Relaxed structures: Zr3AgZn2

Biaxial strain was applied to Zr3AgZn2 in the (001) plane. Positive strain is tensile. The atoms and the rest of the lattice relaxed, so that the only stress is the imposed one.

Zr3AgZn2 (P4/mmm), relaxed in r2SCAN+rVV10:
{"group": "P4/mmm", "cell": {"a": 3.273, "c": 10.479}, "sites": [["Ag", "1d", 0.5, 0.5, 0.5], ["Zn", "2h", 0.5, 0.5, 0.1625], ["Zr", "1a", 0, 0, 0], ["Zr", "2g", 0, 0, 0.3216]]}

Zr3AgZn2 (P4/mmm), relaxed in HSE06:
{"group": "P4/mmm", "cell": {"a": 3.288, "c": 10.573}, "sites": [["Ag", "1d", 0.5, 0.5, 0.5], ["Zn", "2h", 0.5, 0.5, 0.1625], ["Zr", "1a", 0, 0, 0], ["Zr", "2g", 0, 0, 0.3213]]}

Zr3AgZn2 (P4/mmm), -1.6% biaxial strain in the (001) plane, relaxed in r2SCAN:
{"group": "P4/mmm", "cell": {"a": 3.232, "c": 10.809}, "sites": [["Ag", "1d", 0.5, 0.5, 0.5], ["Zn", "2h", 0.5, 0.5, 0.1623], ["Zr", "1a", 0, 0, 0], ["Zr", "2g", 0, 0, 0.3206]]}

Zr3AgZn2 (P4/mmm), -1.6% biaxial strain in the (001) plane, relaxed in PBEsol:
{"group": "P4/mmm", "cell": {"a": 3.187, "c": 10.877}, "sites": [["Ag", "1d", 0.5, 0.5, 0.5], ["Zn", "2h", 0.5, 0.5, 0.1625], ["Zr", "1a", 0, 0, 0], ["Zr", "2g", 0, 0, 0.3212]]}

Zr3AgZn2 (P4/mmm), -1.6% biaxial strain in the (001) plane, relaxed in r2SCAN+rVV10:
{"group": "P4/mmm", "cell": {"a": 3.222, "c": 10.759}, "sites": [["Ag", "1d", 0.5, 0.5, 0.5], ["Zn", "2h", 0.5, 0.5, 0.1624], ["Zr", "1a", 0, 0, 0], ["Zr", "2g", 0, 0, 0.3209]]}

Zr3AgZn2 (P4/mmm), -1.6% biaxial strain in the (001) plane, relaxed in HSE06:
{"group": "P4/mmm", "cell": {"a": 3.236, "c": 10.825}, "sites": [["Ag", "1d", 0.5, 0.5, 0.5], ["Zn", "2h", 0.5, 0.5, 0.1624], ["Zr", "1a", 0, 0, 0], ["Zr", "2g", 0, 0, 0.3206]]}

Zr3AgZn2 (P4/mmm), -0.8% biaxial strain in the (001) plane, relaxed in r2SCAN:
{"group": "P4/mmm", "cell": {"a": 3.258, "c": 10.659}, "sites": [["Ag", "1d", 0.5, 0.5, 0.5], ["Zn", "2h", 0.5, 0.5, 0.1624], ["Zr", "1a", 0, 0, 0], ["Zr", "2g", 0, 0, 0.3209]]}

Zr3AgZn2 (P4/mmm), -0.8% biaxial strain in the (001) plane, relaxed in PBEsol:
{"group": "P4/mmm", "cell": {"a": 3.213, "c": 10.674}, "sites": [["Ag", "1d", 0.5, 0.5, 0.5], ["Zn", "2h", 0.5, 0.5, 0.1624], ["Zr", "1a", 0, 0, 0], ["Zr", "2g", 0, 0, 0.3214]]}

Zr3AgZn2 (P4/mmm), -0.8% biaxial strain in the (001) plane, relaxed in r2SCAN+rVV10:
{"group": "P4/mmm", "cell": {"a": 3.248, "c": 10.609}, "sites": [["Ag", "1d", 0.5, 0.5, 0.5], ["Zn", "2h", 0.5, 0.5, 0.1624], ["Zr", "1a", 0, 0, 0], ["Zr", "2g", 0, 0, 0.3212]]}

Zr3AgZn2 (P4/mmm), -0.8% biaxial strain in the (001) plane, relaxed in HSE06:
{"group": "P4/mmm", "cell": {"a": 3.262, "c": 10.698}, "sites": [["Ag", "1d", 0.5, 0.5, 0.5], ["Zn", "2h", 0.5, 0.5, 0.1624], ["Zr", "1a", 0, 0, 0], ["Zr", "2g", 0, 0, 0.3209]]}

Zr3AgZn2 (P4/mmm), +0.8% biaxial strain in the (001) plane, relaxed in r2SCAN:
{"group": "P4/mmm", "cell": {"a": 3.31, "c": 10.399}, "sites": [["Ag", "1d", 0.5, 0.5, 0.5], ["Zn", "2h", 0.5, 0.5, 0.1625], ["Zr", "1a", 0, 0, 0], ["Zr", "2g", 0, 0, 0.3217]]}

Zr3AgZn2 (P4/mmm), +0.8% biaxial strain in the (001) plane, relaxed in PBEsol:
{"group": "P4/mmm", "cell": {"a": 3.265, "c": 10.374}, "sites": [["Ag", "1d", 0.5, 0.5, 0.5], ["Zn", "2h", 0.5, 0.5, 0.1625], ["Zr", "1a", 0, 0, 0], ["Zr", "2g", 0, 0, 0.3219]]}

Zr3AgZn2 (P4/mmm), +0.8% biaxial strain in the (001) plane, relaxed in r2SCAN+rVV10:
{"group": "P4/mmm", "cell": {"a": 3.3, "c": 10.349}, "sites": [["Ag", "1d", 0.5, 0.5, 0.5], ["Zn", "2h", 0.5, 0.5, 0.1625], ["Zr", "1a", 0, 0, 0], ["Zr", "2g", 0, 0, 0.322]]}

Zr3AgZn2 (P4/mmm), +0.8% biaxial strain in the (001) plane, relaxed in HSE06:
{"group": "P4/mmm", "cell": {"a": 3.315, "c": 10.451}, "sites": [["Ag", "1d", 0.5, 0.5, 0.5], ["Zn", "2h", 0.5, 0.5, 0.1626], ["Zr", "1a", 0, 0, 0], ["Zr", "2g", 0, 0, 0.3217]]}

Zr3AgZn2 (P4/mmm), +1.6% biaxial strain in the (001) plane, relaxed in r2SCAN:
{"group": "P4/mmm", "cell": {"a": 3.337, "c": 10.278}, "sites": [["Ag", "1d", 0.5, 0.5, 0.5], ["Zn", "2h", 0.5, 0.5, 0.1626], ["Zr", "1a", 0, 0, 0], ["Zr", "2g", 0, 0, 0.3222]]}

Zr3AgZn2 (P4/mmm), +1.6% biaxial strain in the (001) plane, relaxed in PBEsol:
{"group": "P4/mmm", "cell": {"a": 3.29, "c": 10.246}, "sites": [["Ag", "1d", 0.5, 0.5, 0.5], ["Zn", "2h", 0.5, 0.5, 0.1626], ["Zr", "1a", 0, 0, 0], ["Zr", "2g", 0, 0, 0.3223]]}

Zr3AgZn2 (P4/mmm), +1.6% biaxial strain in the (001) plane, relaxed in r2SCAN+rVV10:
{"group": "P4/mmm", "cell": {"a": 3.326, "c": 10.227}, "sites": [["Ag", "1d", 0.5, 0.5, 0.5], ["Zn", "2h", 0.5, 0.5, 0.1626], ["Zr", "1a", 0, 0, 0], ["Zr", "2g", 0, 0, 0.3225]]}

Zr3AgZn2 (P4/mmm), +1.6% biaxial strain in the (001) plane, relaxed in HSE06:
{"group": "P4/mmm", "cell": {"a": 3.341, "c": 10.324}, "sites": [["Ag", "1d", 0.5, 0.5, 0.5], ["Zn", "2h", 0.5, 0.5, 0.1628], ["Zr", "1a", 0, 0, 0], ["Zr", "2g", 0, 0, 0.3223]]}

Zr3AgZn2 (P4/mmm), +1.6% biaxial strain in the (001) plane, other dimensions held, relaxed in r2SCAN:
{"group": "P4/mmm", "cell": {"a": 3.337, "c": 10.526}, "sites": [["Ag", "1d", 0.5, 0.5, 0.5], ["Zn", "2h", 0.5, 0.5, 0.1626], ["Zr", "1a", 0, 0, 0], ["Zr", "2g", 0, 0, 0.3215]]}

Zr3AgZn2 (P4/mmm), +1.6% biaxial strain in the (001) plane, other dimensions held, relaxed in PBEsol:
{"group": "P4/mmm", "cell": {"a": 3.29, "c": 10.507}, "sites": [["Ag", "1d", 0.5, 0.5, 0.5], ["Zn", "2h", 0.5, 0.5, 0.1626], ["Zr", "1a", 0, 0, 0], ["Zr", "2g", 0, 0, 0.3218]]}

Zr3AgZn2 (P4/mmm), +1.6% biaxial strain in the (001) plane, other dimensions held, relaxed in r2SCAN+rVV10:
{"group": "P4/mmm", "cell": {"a": 3.326, "c": 10.475}, "sites": [["Ag", "1d", 0.5, 0.5, 0.5], ["Zn", "2h", 0.5, 0.5, 0.1627], ["Zr", "1a", 0, 0, 0], ["Zr", "2g", 0, 0, 0.3219]]}

Zr3AgZn2 (P4/mmm), +1.6% biaxial strain in the (001) plane, other dimensions held, relaxed in HSE06:
{"group": "P4/mmm", "cell": {"a": 3.341, "c": 10.573}, "sites": [["Ag", "1d", 0.5, 0.5, 0.5], ["Zn", "2h", 0.5, 0.5, 0.1627], ["Zr", "1a", 0, 0, 0], ["Zr", "2g", 0, 0, 0.3215]]}
